Relaxed structures: Mg2SSe

The S and Se atoms of Mg2SSe were arranged in different patterns on the sites that they share. All patterns used one cell of 16 atoms with 8 of these sites, and the atoms and the lattice relaxed.

Mg2SSe (P4/mmm), relaxed in r2SCAN (VASP):
{"group": "P4/mmm", "cell": {"a": 3.773, "c": 5.33}, "sites": [["Mg", "1b", 0, 0, 0.5], ["Mg", "1c", 0.5, 0.5, 0], ["S", "1a", 0, 0, 0], ["Se", "1d", 0.5, 0.5, 0.5]]}

Mg2SSe (C2/c), relaxed in r2SCAN (VASP):
{"group": "C2/c", "cell": {"a": 7.546, "b": 15.081, "c": 6.522, "beta": 125.27}, "sites": [["Mg", "8f", 0.2351, 0.0625, 0.7391], ["Mg", "8f", 0.2445, 0.1875, 0.2391], ["S", "4e", 0, 0.0616, 0.25], ["S", "4e", 0, 0.1866, 0.75], ["Se", "4e", 0, 0.3122, 0.25], ["Se", "4e", 0, 0.4372, 0.75]]}

Mg2SSe (C2/c), relaxed in PBEsol (VASP):
{"group": "C2/c", "cell": {"a": 7.524, "b": 15.035, "c": 6.504, "beta": 125.26}, "sites": [["Mg", "8f", 0.2343, 0.4375, 0.2389], ["Mg", "8f", 0.2444, 0.3125, 0.7389], ["S", "4e", 0, 0.3131, 0.25], ["S", "4e", 0, 0.4381, 0.75], ["Se", "4e", 0, 0.0625, 0.25], ["Se", "4e", 0, 0.1875, 0.75]]}

Mg2SSe (Fmmm), relaxed in r2SCAN (VASP):
{"group": "Fmmm", "cell": {"a": 7.536, "b": 10.663, "c": 15.085}, "sites": [["Mg", "8d", 0.25, 0, 0.25], ["Mg", "8g", 0.241, 0, 0], ["Mg", "16m", 0, 0.2446, 0.1198], ["S", "8e", 0.25, 0.25, 0], ["S", "8i", 0, 0, 0.1224], ["Se", "8f", 0.25, 0.25, 0.25], ["Se", "8i", 0, 0, 0.3761]]}

Mg2SSe (Fmmm), relaxed in PBEsol (VASP):
{"group": "Fmmm", "cell": {"a": 7.513, "b": 10.633, "c": 15.041}, "sites": [["Mg", "8d", 0.25, 0, 0.25], ["Mg", "8g", 0.2404, 0, 0.5], ["Mg", "16m", 0, 0.2445, 0.3803], ["S", "8e", 0.25, 0.25, 0], ["S", "8i", 0, 0, 0.3773], ["Se", "8f", 0.25, 0.25, 0.25], ["Se", "8i", 0, 0, 0.1238]]}
